Relaxed structures: Ta3WB3

A uniaxial stress strained Ta3WB3 along [0001]. Positive strain is tensile. Indices refer to the conventional cell of the ordered crystal (R3m). The atoms and the rest of the lattice relaxed, so that the only stress is the imposed one.

Ta3WB3 (R3m), +0.75% uniaxial strain along [0001], relaxed in r2SCAN (VASP):
{"group": "R3m", "cell": {"a": 3.209, "c": 30.458}, "sites": [["B", "3a", 0, 0, 0.0006], ["B", "3a", 0, 0, 0.4972], ["B", "3a", 0, 0, 0.9191], ["Ta", "3a", 0, 0, 0.2082], ["Ta", "3a", 0, 0, 0.3749], ["Ta", "3a", 0, 0, 0.7898], ["W", "3a", 0, 0, 0.6251]]}

Ta3WB3 (R3m), +0.75% uniaxial strain along [0001], relaxed in PBEsol (VASP):
{"group": "R3m", "cell": {"a": 3.191, "c": 30.315}, "sites": [["B", "3a", 0, 0, 0.0007], ["B", "3a", 0, 0, 0.4972], ["B", "3a", 0, 0, 0.9189], ["Ta", "3a", 0, 0, 0.2081], ["Ta", "3a", 0, 0, 0.3753], ["Ta", "3a", 0, 0, 0.7895], ["W", "3a", 0, 0, 0.6252]]}

Ta3WB3 (R3m), +1.5% uniaxial strain along [0001], relaxed in r2SCAN (VASP):
{"group": "R3m", "cell": {"a": 3.201, "c": 30.684}, "sites": [["B", "3a", 0, 0, 0.0006], ["B", "3a", 0, 0, 0.4973], ["B", "3a", 0, 0, 0.919], ["Ta", "3a", 0, 0, 0.2082], ["Ta", "3a", 0, 0, 0.3749], ["Ta", "3a", 0, 0, 0.7898], ["W", "3a", 0, 0, 0.6252]]}

Ta3WB3 (R3m), +1.5% uniaxial strain along [0001], relaxed in PBEsol (VASP):
{"group": "R3m", "cell": {"a": 3.183, "c": 30.541}, "sites": [["B", "3a", 0, 0, 0.0811], ["B", "3a", 0, 0, 0.5027], ["B", "3a", 0, 0, 0.9993], ["Ta", "3a", 0, 0, 0.2105], ["Ta", "3a", 0, 0, 0.6248], ["Ta", "3a", 0, 0, 0.7919], ["W", "3a", 0, 0, 0.3747]]}

Ta3WB3 (R3m), +2.25% uniaxial strain along [0001], relaxed in r2SCAN (VASP):
{"group": "R3m", "cell": {"a": 3.194, "c": 30.911}, "sites": [["B", "3a", 0, 0, 0.0006], ["B", "3a", 0, 0, 0.4973], ["B", "3a", 0, 0, 0.919], ["Ta", "3a", 0, 0, 0.2082], ["Ta", "3a", 0, 0, 0.3749], ["Ta", "3a", 0, 0, 0.7898], ["W", "3a", 0, 0, 0.6252]]}

Ta3WB3 (R3m), +2.25% uniaxial strain along [0001], relaxed in PBEsol (VASP):
{"group": "R3m", "cell": {"a": 3.176, "c": 30.766}, "sites": [["B", "3a", 0, 0, 0.0812], ["B", "3a", 0, 0, 0.5027], ["B", "3a", 0, 0, 0.9993], ["Ta", "3a", 0, 0, 0.2106], ["Ta", "3a", 0, 0, 0.6248], ["Ta", "3a", 0, 0, 0.7919], ["W", "3a", 0, 0, 0.3747]]}

Ta3WB3 (R3m), +2.25% uniaxial strain along [0001], other dimensions held, relaxed in r2SCAN (VASP):
{"group": "R3m", "cell": {"a": 3.216, "c": 30.911}, "sites": [["B", "3a", 0, 0, 0.0005], ["B", "3a", 0, 0, 0.4974], ["B", "3a", 0, 0, 0.9191], ["Ta", "3a", 0, 0, 0.2083], ["Ta", "3a", 0, 0, 0.3746], ["Ta", "3a", 0, 0, 0.79], ["W", "3a", 0, 0, 0.6251]]}

Ta3WB3 (R3m), +2.25% uniaxial strain along [0001], other dimensions held, relaxed in PBEsol (VASP):
{"group": "R3m", "cell": {"a": 3.199, "c": 30.766}, "sites": [["B", "3a", 0, 0, 0.0811], ["B", "3a", 0, 0, 0.5026], ["B", "3a", 0, 0, 0.9994], ["Ta", "3a", 0, 0, 0.2103], ["Ta", "3a", 0, 0, 0.6251], ["Ta", "3a", 0, 0, 0.7918], ["W", "3a", 0, 0, 0.3748]]}
